Relaxed structures: Ti3SnH

In Ti3SnH, every Ti atom was replaced by Zr or Hf. Each began in the structure of Ti3SnH, and the atoms and the lattice relaxed within its symmetry.

Ti3SnH (Pm-3m), relaxed in LDA (GPAW):
{"group": "Pm-3m", "cell": {"a": 4.079}, "sites": [["H", "1b", 0.5, 0.5, 0.5], ["Sn", "1a", 0, 0, 0], ["Ti", "3c", 0, 0.5, 0.5]]}

Ti3SnH (Pm-3m), relaxed in BEEF-vdW (VASP):
{"group": "Pm-3m", "cell": {"a": 4.178}, "sites": [["H", "1b", 0.5, 0.5, 0.5], ["Sn", "1a", 0, 0, 0], ["Ti", "3c", 0, 0.5, 0.5]]}

Ti3SnH (Pm-3m), relaxed in r2SCAN+SOC (our DFT code):
{"group": "Pm-3m", "cell": {"a": 4.161}, "sites": [["H", "1b", 0.5, 0.5, 0.5], ["Sn", "1a", 0, 0, 0], ["Ti", "3c", 0, 0.5, 0.5]]}

Ti3SnH (Pm-3m), relaxed in HSE06 (our DFT code):
{"group": "Pm-3m", "cell": {"a": 4.151}, "sites": [["H", "1b", 0.5, 0.5, 0.5], ["Sn", "1a", 0, 0, 0], ["Ti", "3c", 0, 0.5, 0.5]]}

Ti3SnH (Pm-3m), relaxed in optB88-vdW (CP2K):
{"group": "Pm-3m", "cell": {"a": 4.183}, "sites": [["H", "1b", 0.5, 0.5, 0.5], ["Sn", "1a", 0, 0, 0], ["Ti", "3c", 0, 0.5, 0.5]]}

Zr3SnH (Pm-3m), relaxed in PBEsol (our DFT code):
{"group": "Pm-3m", "cell": {"a": 4.432}, "sites": [["H", "1b", 0.5, 0.5, 0.5], ["Sn", "1a", 0, 0, 0], ["Zr", "3c", 0, 0.5, 0.5]]}

Zr3SnH (Pm-3m), relaxed in LDA (GPAW):
{"group": "Pm-3m", "cell": {"a": 4.388}, "sites": [["H", "1b", 0.5, 0.5, 0.5], ["Sn", "1a", 0, 0, 0], ["Zr", "3c", 0, 0.5, 0.5]]}

Zr3SnH (Pm-3m), relaxed in BEEF-vdW (VASP):
{"group": "Pm-3m", "cell": {"a": 4.493}, "sites": [["H", "1b", 0.5, 0.5, 0.5], ["Sn", "1a", 0, 0, 0], ["Zr", "3c", 0, 0.5, 0.5]]}

Zr3SnH (Pm-3m), relaxed in r2SCAN+SOC (our DFT code):
{"group": "Pm-3m", "cell": {"a": 4.48}, "sites": [["H", "1b", 0.5, 0.5, 0.5], ["Sn", "1a", 0, 0, 0], ["Zr", "3c", 0, 0.5, 0.5]]}

Zr3SnH (Pm-3m), relaxed in HSE06 (our DFT code):
{"group": "Pm-3m", "cell": {"a": 4.472}, "sites": [["H", "1b", 0.5, 0.5, 0.5], ["Sn", "1a", 0, 0, 0], ["Zr", "3c", 0, 0.5, 0.5]]}

Zr3SnH (Pm-3m), relaxed in optB88-vdW (CP2K):
{"group": "Pm-3m", "cell": {"a": 4.504}, "sites": [["H", "1b", 0.5, 0.5, 0.5], ["Sn", "1a", 0, 0, 0], ["Zr", "3c", 0, 0.5, 0.5]]}

Hf3SnH (Pm-3m), relaxed in PBEsol (our DFT code):
{"group": "Pm-3m", "cell": {"a": 4.391}, "sites": [["H", "1b", 0.5, 0.5, 0.5], ["Hf", "3c", 0, 0.5, 0.5], ["Sn", "1a", 0, 0, 0]]}

Hf3SnH (Pm-3m), relaxed in LDA (GPAW):
{"group": "Pm-3m", "cell": {"a": 4.348}, "sites": [["H", "1b", 0.5, 0.5, 0.5], ["Hf", "3c", 0, 0.5, 0.5], ["Sn", "1a", 0, 0, 0]]}

Hf3SnH (Pm-3m), relaxed in BEEF-vdW (VASP):
{"group": "Pm-3m", "cell": {"a": 4.447}, "sites": [["H", "1b", 0.5, 0.5, 0.5], ["Hf", "3c", 0, 0.5, 0.5], ["Sn", "1a", 0, 0, 0]]}

Hf3SnH (Pm-3m), relaxed in r2SCAN+SOC (our DFT code):
{"group": "Pm-3m", "cell": {"a": 4.422}, "sites": [["H", "1b", 0.5, 0.5, 0.5], ["Hf", "3c", 0, 0.5, 0.5], ["Sn", "1a", 0, 0, 0]]}

Hf3SnH (Pm-3m), relaxed in HSE06 (our DFT code):
{"group": "Pm-3m", "cell": {"a": 4.438}, "sites": [["H", "1b", 0.5, 0.5, 0.5], ["Hf", "3c", 0, 0.5, 0.5], ["Sn", "1a", 0, 0, 0]]}

Hf3SnH (Pm-3m), relaxed in optB88-vdW (CP2K):
{"group": "Pm-3m", "cell": {"a": 4.452}, "sites": [["H", "1b", 0.5, 0.5, 0.5], ["Hf", "3c", 0, 0.5, 0.5], ["Sn", "1a", 0, 0, 0]]}

Zr3SnH (Pm-3m), held on the lattice of Ti3SnH, relaxed in r2SCAN (our DFT code):
{"group": "Pm-3m", "cell": {"a": 4.162}, "sites": [["H", "1b", 0.5, 0.5, 0.5], ["Sn", "1a", 0, 0, 0], ["Zr", "3c", 0, 0.5, 0.5]]}

Zr3SnH (Pm-3m), held on the lattice of Ti3SnH, relaxed in PBEsol (our DFT code):
{"group": "Pm-3m", "cell": {"a": 4.125}, "sites": [["H", "1b", 0.5, 0.5, 0.5], ["Sn", "1a", 0, 0, 0], ["Zr", "3c", 0, 0.5, 0.5]]}

Zr3SnH (Pm-3m), held on the lattice of Ti3SnH, relaxed in LDA (GPAW):
{"group": "Pm-3m", "cell": {"a": 4.079}, "sites": [["H", "1b", 0.5, 0.5, 0.5], ["Sn", "1a", 0, 0, 0], ["Zr", "3c", 0, 0.5, 0.5]]}

Zr3SnH (Pm-3m), held on the lattice of Ti3SnH, relaxed in BEEF-vdW (VASP):
{"group": "Pm-3m", "cell": {"a": 4.178}, "sites": [["H", "1b", 0.5, 0.5, 0.5], ["Sn", "1a", 0, 0, 0], ["Zr", "3c", 0, 0.5, 0.5]]}

Zr3SnH (Pm-3m), held on the lattice of Ti3SnH, relaxed in r2SCAN+SOC (our DFT code):
{"group": "Pm-3m", "cell": {"a": 4.161}, "sites": [["H", "1b", 0.5, 0.5, 0.5], ["Sn", "1a", 0, 0, 0], ["Zr", "3c", 0, 0.5, 0.5]]}

Zr3SnH (Pm-3m), held on the lattice of Ti3SnH, relaxed in HSE06 (our DFT code):
{"group": "Pm-3m", "cell": {"a": 4.151}, "sites": [["H", "1b", 0.5, 0.5, 0.5], ["Sn", "1a", 0, 0, 0], ["Zr", "3c", 0, 0.5, 0.5]]}

Zr3SnH (Pm-3m), held on the lattice of Ti3SnH, relaxed in optB88-vdW (CP2K):
{"group": "Pm-3m", "cell": {"a": 4.183}, "sites": [["H", "1b", 0.5, 0.5, 0.5], ["Sn", "1a", 0, 0, 0], ["Zr", "3c", 0, 0.5, 0.5]]}
